Relaxed structures: IrCuAl2

Biaxial strain was applied to IrCuAl2 in the (100) plane. Positive strain is tensile. The atoms and the rest of the lattice relaxed, so that the only stress is the imposed one.

IrCuAl2 (P4/mmm), -1% biaxial strain in the (100) plane, relaxed in PBE (VASP):
{"group": "Pmmm", "cell": {"a": 2.967, "b": 3.031, "c": 5.971}, "sites": [["Al", "2q", 0, 0, 0.2461], ["Cu", "1f", 0.5, 0.5, 0], ["Ir", "1h", 0.5, 0.5, 0.5]]}

IrCuAl2 (P4/mmm), -2% biaxial strain in the (100) plane, relaxed in PBE (VASP):
{"group": "Pmmm", "cell": {"a": 2.937, "b": 3.073, "c": 5.911}, "sites": [["Al", "2q", 0, 0, 0.2458], ["Cu", "1f", 0.5, 0.5, 0], ["Ir", "1h", 0.5, 0.5, 0.5]]}

IrCuAl2 (P4/mmm), -3% biaxial strain in the (100) plane, relaxed in PBE (VASP):
{"group": "Pmmm", "cell": {"a": 2.907, "b": 3.163, "c": 5.851}, "sites": [["Al", "2q", 0, 0, 0.2479], ["Cu", "1f", 0.5, 0.5, 0], ["Ir", "1h", 0.5, 0.5, 0.5]]}

IrCuAl2 (P4/mmm), -3% biaxial strain in the (100) plane, other dimensions held, relaxed in PBE (VASP):
{"group": "Pmmm", "cell": {"a": 2.907, "b": 2.997, "c": 5.851}, "sites": [["Al", "2q", 0, 0, 0.2436], ["Cu", "1f", 0.5, 0.5, 0], ["Ir", "1h", 0.5, 0.5, 0.5]]}
